Relaxed structures: K3SbS4

Films of K3SbS4 with (001) faces were cut to different thicknesses. Each has the bulk's composition, and bare surfaces. Indices refer to the conventional cell of the ordered crystal (I-43m). The in-plane lattice was held at the bulk's, and all atoms relaxed.

K3SbS4 (I-43m), relaxed in PBEsol (VASP):
{"group": "I-43m", "cell": {"a": 7.67}, "sites": [["K", "6b", 0, 0, 0.5], ["S", "8c", 0.178, 0.178, 0.822], ["Sb", "2a", 0, 0, 0]]}

The (001) surface of K3SbS4 (I-43m), 7.7 Å film, relaxed in PBEsol (VASP):
16
Lattice="7.6701 0 0 0 7.6701 0 0 0 19.5656" pbc="T T F"
S 2.445 2.445 6.557
S 5.225 5.225 6.557
Sb 3.835 3.835 7.826
K 3.835 0 7.899
K 0 3.835 7.899
K 0 0 7.955
S 5.211 2.459 9.218
S 2.459 5.211 9.218
S 1.376 1.376 10.347
S 6.294 6.294 10.347
K 3.835 3.835 11.611
Sb 0 0 11.739
K 3.835 0 11.666
K 0 3.835 11.666
S 6.28 1.39 13.008
S 1.39 6.28 13.008

The (001) surface of K3SbS4 (I-43m), 11.5 Å film, relaxed in PBEsol (VASP):
24
Lattice="7.6701 0 0 0 7.6701 0 0 0 23.4001" pbc="T T F"
S 2.447 2.447 6.604
S 5.223 5.223 6.604
K 0 0 7.888
K 3.835 0 7.934
K 0 3.835 7.934
Sb 3.835 3.835 7.883
S 5.222 2.448 9.247
S 2.448 5.222 9.247
S 1.354 1.354 10.31
S 6.316 6.316 10.31
Sb 0 0 11.7
K 3.835 0 11.7
K 0 3.835 11.7
K 3.835 3.835 11.7
S 6.316 1.354 13.09
S 1.354 6.316 13.09
S 2.448 2.448 14.153
S 5.222 5.222 14.153
K 0 0 15.512
K 3.835 0 15.466
K 0 3.835 15.466
Sb 3.835 3.835 15.517
S 5.223 2.447 16.796
S 2.447 5.223 16.796

The (001) surface of K3SbS4 (I-43m), 15.3 Å film, relaxed in PBEsol (VASP):
32
Lattice="7.6701 0 0 0 7.6701 0 0 0 27.2345" pbc="T T F"
S 2.445 2.445 6.592
S 5.225 5.225 6.592
K 0 0 7.911
K 3.835 0 7.919
K 0 3.835 7.919
Sb 3.835 3.835 7.866
S 5.223 2.447 9.23
S 2.447 5.223 9.23
S 1.354 1.354 10.334
S 6.316 6.316 10.334
Sb 0 0 11.727
K 3.835 0 11.705
K 0 3.835 11.705
K 3.835 3.835 11.672
S 6.304 1.366 13.09
S 1.366 6.304 13.09
S 2.469 2.469 14.145
S 5.201 5.201 14.145
K 3.835 0 15.53
K 0 3.835 15.53
Sb 3.835 3.835 15.508
K 0 0 15.563
S 5.189 2.481 16.901
S 2.481 5.189 16.901
S 1.388 1.388 18.005
S 6.282 6.282 18.005
K 3.835 0 19.316
K 0 3.835 19.316
K 3.835 3.835 19.324
Sb 0 0 19.369
S 6.28 1.39 20.643
S 1.39 6.28 20.643

The (001) surface of K3SbS4 (I-43m), 19.2 Å film, relaxed in PBEsol (VASP):
40
Lattice="7.6701 0 0 0 7.6701 0 0 0 31.069" pbc="T T F"
S 2.446 2.446 6.592
S 5.224 5.224 6.592
K 0 0 7.901
K 3.835 0 7.92
K 0 3.835 7.92
Sb 3.835 3.835 7.869
S 5.222 2.448 9.234
S 2.448 5.222 9.234
S 1.355 1.355 10.322
S 6.315 6.315 10.322
Sb 0 0 11.712
K 3.835 0 11.696
K 0 3.835 11.696
K 3.835 3.835 11.685
S 6.304 1.366 13.074
S 1.366 6.304 13.074
S 2.471 2.471 14.166
S 5.199 5.199 14.166
K 0 0 15.534
K 3.835 0 15.534
K 0 3.835 15.534
Sb 3.835 3.835 15.534
S 5.199 2.471 16.903
S 2.471 5.199 16.903
S 1.366 1.366 17.995
S 6.304 6.304 17.995
Sb 0 0 19.357
K 3.835 0 19.373
K 0 3.835 19.373
K 3.835 3.835 19.384
S 6.315 1.355 20.747
S 1.355 6.315 20.747
S 2.448 2.448 21.835
S 5.222 5.222 21.835
K 3.835 0 23.149
K 0 3.835 23.149
K 0 0 23.168
Sb 3.835 3.835 23.2
S 5.224 2.446 24.476
S 2.446 5.224 24.476
